Relaxed structures: TiMoTaC3

A uniaxial stress strained TiMoTaC3 along [0001]. Positive strain is tensile. The atoms and the rest of the lattice relaxed, so that the only stress is the imposed one.

TiMoTaC3 (P3m1), unstable to distortion according to a learned potential, relaxed in PBEsol (GPAW):
{"group": "P3m1", "cell": {"a": 3.083, "c": 7.542}, "sites": [["C", "1a", 0, 0, 0.5017], ["C", "1b", "1/3", "2/3", 0.1702], ["C", "1c", "2/3", "1/3", 0.829], ["Mo", "1c", "2/3", "1/3", 0.3372], ["Ta", "1a", 0, 0, 0.9997], ["Ti", "1b", "1/3", "2/3", 0.6622]]}

TiMoTaC3 (P3m1), -1% uniaxial strain along [0001], relaxed in r2SCAN (VASP):
{"group": "P3m1", "cell": {"a": 3.113, "c": 7.517}, "sites": [["C", "1a", 0, 0, 0.5021], ["C", "1b", "1/3", "2/3", 0.1688], ["C", "1c", "2/3", "1/3", 0.8304], ["Mo", "1c", "2/3", "1/3", 0.3371], ["Ta", "1a", 0, 0, 0.0003], ["Ti", "1b", "1/3", "2/3", 0.6613]]}

TiMoTaC3 (P3m1), -1% uniaxial strain along [0001], relaxed in PBEsol (GPAW):
{"group": "P3m1", "cell": {"a": 3.092, "c": 7.467}, "sites": [["C", "1a", 0, 0, 0.5017], ["C", "1b", "1/3", "2/3", 0.1704], ["C", "1c", "2/3", "1/3", 0.829], ["Mo", "1c", "2/3", "1/3", 0.3373], ["Ta", "1a", 0, 0, 0.9998], ["Ti", "1b", "1/3", "2/3", 0.6617]]}

TiMoTaC3 (P3m1), -2% uniaxial strain along [0001], relaxed in r2SCAN (VASP):
{"group": "P3m1", "cell": {"a": 3.122, "c": 7.441}, "sites": [["C", "1a", 0, 0, 0.5021], ["C", "1b", "1/3", "2/3", 0.169], ["C", "1c", "2/3", "1/3", 0.8304], ["Mo", "1c", "2/3", "1/3", 0.3372], ["Ta", "1a", 0, 0, 0.0005], ["Ti", "1b", "1/3", "2/3", 0.6608]]}

TiMoTaC3 (P3m1), -2% uniaxial strain along [0001], relaxed in PBEsol (GPAW):
{"group": "P3m1", "cell": {"a": 3.101, "c": 7.391}, "sites": [["C", "1a", 0, 0, 0.5017], ["C", "1b", "1/3", "2/3", 0.1706], ["C", "1c", "2/3", "1/3", 0.829], ["Mo", "1c", "2/3", "1/3", 0.3374], ["Ta", "1a", 0, 0, 0], ["Ti", "1b", "1/3", "2/3", 0.6613]]}

TiMoTaC3 (P3m1), -3% uniaxial strain along [0001], relaxed in r2SCAN (VASP):
{"group": "P3m1", "cell": {"a": 3.131, "c": 7.365}, "sites": [["C", "1a", 0, 0, 0.5022], ["C", "1b", "1/3", "2/3", 0.1692], ["C", "1c", "2/3", "1/3", 0.8304], ["Mo", "1c", "2/3", "1/3", 0.3373], ["Ta", "1a", 0, 0, 0.0007], ["Ti", "1b", "1/3", "2/3", 0.6603]]}

TiMoTaC3 (P3m1), -3% uniaxial strain along [0001], relaxed in PBEsol (GPAW):
{"group": "P3m1", "cell": {"a": 3.11, "c": 7.316}, "sites": [["C", "1a", 0, 0, 0.5017], ["C", "1b", "1/3", "2/3", 0.1708], ["C", "1c", "2/3", "1/3", 0.829], ["Mo", "1c", "2/3", "1/3", 0.3376], ["Ta", "1a", 0, 0, 0], ["Ti", "1b", "1/3", "2/3", 0.6609]]}

TiMoTaC3 (P3m1), -3% uniaxial strain along [0001], other dimensions held, relaxed in r2SCAN (VASP):
{"group": "P3m1", "cell": {"a": 3.105, "c": 7.365}, "sites": [["C", "1a", 0, 0, 0.5025], ["C", "1b", "1/3", "2/3", 0.1693], ["C", "1c", "2/3", "1/3", 0.8297], ["Mo", "1c", "2/3", "1/3", 0.3373], ["Ta", "1a", 0, 0, 0.0003], ["Ti", "1b", "1/3", "2/3", 0.6609]]}

TiMoTaC3 (P3m1), -3% uniaxial strain along [0001], other dimensions held, relaxed in PBEsol (GPAW):
{"group": "P3m1", "cell": {"a": 3.083, "c": 7.316}, "sites": [["C", "1a", 0, 0, 0.5021], ["C", "1b", "1/3", "2/3", 0.1709], ["C", "1c", "2/3", "1/3", 0.8283], ["Mo", "1c", "2/3", "1/3", 0.3376], ["Ta", "1a", 0, 0, 0.9997], ["Ti", "1b", "1/3", "2/3", 0.6613]]}
